Relaxed structures: RuCoNi

A uniaxial stress strained RuCoNi along [010]. Positive strain is tensile. Indices refer to the conventional cell of the ordered crystal (C2/m). The atoms and the rest of the lattice relaxed, so that the only stress is the imposed one.

RuCoNi (C2/m), spin-polarized, relaxed in PBEsol (VASP):
{"group": "C2/m", "cell": {"a": 9.276, "b": 2.588, "c": 5.926, "beta": 105.14}, "sites": [["Co", "4i", 0.1945, 0, 0.6299], ["Ni", "4i", 0.025, 0.5, 0.3121], ["Ru", "4i", 0.1414, 0, 0.0392]]}

RuCoNi (C2/m), -1.5% uniaxial strain along [010], spin-polarized, relaxed in r2SCAN (VASP):
{"group": "C2/m", "cell": {"a": 9.349, "b": 2.591, "c": 6.038, "beta": 105.33}, "sites": [["Co", "4i", 0.1918, 0, 0.6262], ["Ni", "4i", 0.0251, 0.5, 0.3137], ["Ru", "4i", 0.1412, 0, 0.0385]]}

RuCoNi (C2/m), -1.5% uniaxial strain along [010], spin-polarized, relaxed in PBEsol (VASP):
{"group": "C2/m", "cell": {"a": 9.317, "b": 2.55, "c": 5.954, "beta": 104.99}, "sites": [["Co", "4i", 0.1951, 0, 0.6311], ["Ni", "4i", 0.0257, 0.5, 0.3133], ["Ru", "4i", 0.1407, 0, 0.0378]]}

RuCoNi (C2/m), +1.5% uniaxial strain along [010], spin-polarized, relaxed in r2SCAN (VASP):
{"group": "C2/m", "cell": {"a": 9.244, "b": 2.67, "c": 5.994, "beta": 105.92}, "sites": [["Co", "4i", 0.1901, 0, 0.6194], ["Ni", "4i", 0.0211, 0.5, 0.3096], ["Ru", "4i", 0.1438, 0, 0.0444]]}

RuCoNi (C2/m), +1.5% uniaxial strain along [010], spin-polarized, relaxed in PBEsol (VASP):
{"group": "C2/m", "cell": {"a": 9.236, "b": 2.627, "c": 5.896, "beta": 105.27}, "sites": [["Co", "4i", 0.1938, 0, 0.6285], ["Ni", "4i", 0.0243, 0.5, 0.3108], ["Ru", "4i", 0.142, 0, 0.0405]]}

RuCoNi (C2/m), +3% uniaxial strain along [010], spin-polarized, relaxed in r2SCAN (VASP):
{"group": "C2/m", "cell": {"a": 9.154, "b": 2.709, "c": 6.009, "beta": 106.48}, "sites": [["Co", "4i", 0.189, 0, 0.615], ["Ni", "4i", 0.0181, 0.5, 0.307], ["Ru", "4i", 0.1452, 0, 0.0489]]}

RuCoNi (C2/m), +3% uniaxial strain along [010], spin-polarized, relaxed in PBEsol (VASP):
{"group": "C2/m", "cell": {"a": 9.196, "b": 2.666, "c": 5.864, "beta": 105.4}, "sites": [["Co", "4i", 0.1929, 0, 0.6269], ["Ni", "4i", 0.0237, 0.5, 0.3095], ["Ru", "4i", 0.1425, 0, 0.0417]]}

RuCoNi (C2/m), +3% uniaxial strain along [010], other dimensions held, spin-polarized, relaxed in r2SCAN (VASP):
{"group": "C2/m", "cell": {"a": 9.302, "b": 2.709, "c": 6.011, "beta": 105.6}, "sites": [["Co", "4i", 0.1897, 0, 0.6179], ["Ni", "4i", 0.0202, 0.5, 0.3083], ["Ru", "4i", 0.1443, 0, 0.0448]]}

RuCoNi (C2/m), +3% uniaxial strain along [010], other dimensions held, spin-polarized, relaxed in PBEsol (VASP):
{"group": "C2/m", "cell": {"a": 9.276, "b": 2.666, "c": 5.926, "beta": 105.13}, "sites": [["Co", "4i", 0.1937, 0, 0.6285], ["Ni", "4i", 0.0242, 0.5, 0.31], ["Ru", "4i", 0.1422, 0, 0.0406]]}
